Relaxed structures: WMnRu2

In WMnRu2, one W atom in 8 was replaced by Nb, Mo or Hf. All runs used one cell of 32 atoms, in which the atoms and the lattice relaxed.

WMnRu2 (Fm-3m), spin-polarized, relaxed in PBEsol:
{"group": "Fm-3m", "cell": {"a": 6.069}, "sites": [["Mn", "4b", 0, 0, 0.5], ["Ru", "8c", 0.25, 0.25, 0.25], ["W", "4a", 0, 0, 0]]}

Nb substituting for W in WMnRu2 (Fm-3m), 1 in 8, spin-polarized, relaxed in PBEsol:
{"group": "Fm-3m", "cell": {"a": 12.151}, "sites": [["Mn", "8c", 0.25, 0.25, 0.25], ["Mn", "24e", 0, 0, 0.2501], ["Nb", "4a", 0, 0, 0], ["Ru", "32f", 0.1249, 0.1249, 0.3751], ["Ru", "32f", 0.1261, 0.1261, 0.1261], ["W", "4b", 0, 0, 0.5], ["W", "24d", 0, 0.25, 0.25]]}

Mo substituting for W in WMnRu2 (Fm-3m), 1 in 8, spin-polarized, relaxed in PBEsol:
{"group": "Fm-3m", "cell": {"a": 12.134}, "sites": [["Mn", "8c", 0.25, 0.25, 0.25], ["Mn", "24e", 0, 0, 0.2491], ["Mo", "4a", 0, 0, 0], ["Ru", "32f", 0.1249, 0.1249, 0.3751], ["Ru", "32f", 0.1254, 0.1254, 0.1254], ["W", "4b", 0, 0, 0.5], ["W", "24d", 0, 0.25, 0.25]]}

Hf substituting for W in WMnRu2 (Fm-3m), 1 in 8, spin-polarized, relaxed in PBEsol:
{"group": "Fm-3m", "cell": {"a": 12.169}, "sites": [["Hf", "4a", 0, 0, 0], ["Mn", "8c", 0.25, 0.25, 0.25], ["Mn", "24e", 0, 0, 0.25], ["Ru", "32f", 0.1247, 0.1247, 0.3753], ["Ru", "32f", 0.1275, 0.1275, 0.1275], ["W", "4b", 0, 0, 0.5], ["W", "24d", 0, 0.25, 0.25]]}
